Relaxed structures: BaHfO2S

In BaHfO2S, every Ba atom was replaced by Ca or Pb. Each began in the structure of BaHfO2S, and the atoms and the lattice relaxed within its symmetry.

BaHfO2S (P4/mmm), unstable to distortion according to a learned potential, relaxed in PBEsol (GPAW):
{"group": "P4/mmm", "cell": {"a": 4.216, "c": 5.026}, "sites": [["Ba", "1a", 0, 0, 0], ["Hf", "1d", 0.5, 0.5, 0.5], ["O", "2e", 0, 0.5, 0.5], ["S", "1c", 0.5, 0.5, 0]]}

PbHfO2S (P4/mmm), unstable to distortion according to a learned potential, relaxed in PBEsol (GPAW):
{"group": "P4/mmm", "cell": {"a": 4.104, "c": 5.11}, "sites": [["Hf", "1d", 0.5, 0.5, 0.5], ["O", "2e", 0, 0.5, 0.5], ["Pb", "1a", 0, 0, 0], ["S", "1c", 0.5, 0.5, 0]]}

PbHfO2S (P4/mmm), held on the lattice of BaHfO2S, relaxed in PBEsol (GPAW):
{"group": "P4/mmm", "cell": {"a": 4.216, "c": 5.026}, "sites": [["Hf", "1d", 0.5, 0.5, 0.5], ["O", "2e", 0, 0.5, 0.5], ["Pb", "1a", 0, 0, 0], ["S", "1c", 0.5, 0.5, 0]]}
